Crystal record: WTeO6 (Cmmm)

This crystal was modelled from WMoO6 (Cmmm; itself made from WO3 by substitution) by replacing Mo by Te.

VASP relaxed the cell in r2SCAN, with PBE PAW potentials (O, Te, W_sv), a 520 eV cutoff, Gaussian smearing of 0.02 eV. That geometry also served for the hybrid PBE0@PBE (GPAW). A copy was also relaxed with PBEsol (VASP).

Computing times, on virtual CPUs of a shared Intel Xeon server
Method | k-points | One run
r2SCAN (VASP) | 4×4×3 | not given
PBEsol (VASP) | 4×4×3 | not given
TPSS (VASP) | 4×4×3 | not given
PBE0@PBE (GPAW) | 2×2×2 | 4.4 min on 6 CPUs
One run is the wall time to compute the 24-atom cell from scratch, at fixed geometry with those k-points, plus any analysis of its bands, orbitals and charges, which differs between methods.

A machine-learned potential finds that this structure, once disturbed, distorts and gains at least 13 meV per atom. Spin-orbit coupling is left out of the properties listed below, though the crystal holds Te and W.

data_WTeO6
_symmetry_space_group_name_H-M 'Cmmm'
_symmetry_Int_Tables_number 65
_cell_length_a 7.312
_cell_length_b 12.676
_cell_length_c 7.568
_cell_angle_alpha 90
_cell_angle_beta 90
_cell_angle_gamma 90
loop_
_atom_site_label
_atom_site_fract_x
_atom_site_fract_y
_atom_site_fract_z
O1 0.3148 0.1058 0
O2 0 0.2027 0
O3 0 0.5 0.2495
O4 0.25 0.25 0.2498
O5 0.3149 0.1042 0.5
O6 0 0.2126 0.5
Te1 0.25 0.25 0
Te2 0 0.5 0.5
W1 0 0.5 0
W2 0.25 0.25 0.5

At 0 K, the machine-learned potential MACE-MPA-0 finds it unstable, with imaginary vibration at the zone centre (down to 86i cm⁻¹).

Band gap (eV): r2SCAN gives 1.70, PBE0@PBE gives 3.57, PBEsol gives 1.06
Formation energy (eV/atom): r2SCAN gives −1.623, PBEsol gives −1.548
Volume per atom (Å³): r2SCAN gives 14.61, PBEsol gives 14.77
Harmonic-mean electron mass (m_e): r2SCAN gives 0.384, PBEsol gives 0.386

In r2SCAN the gap is direct; the valence edge is mainly O p; the conduction edge is mainly Te s, W d and O p.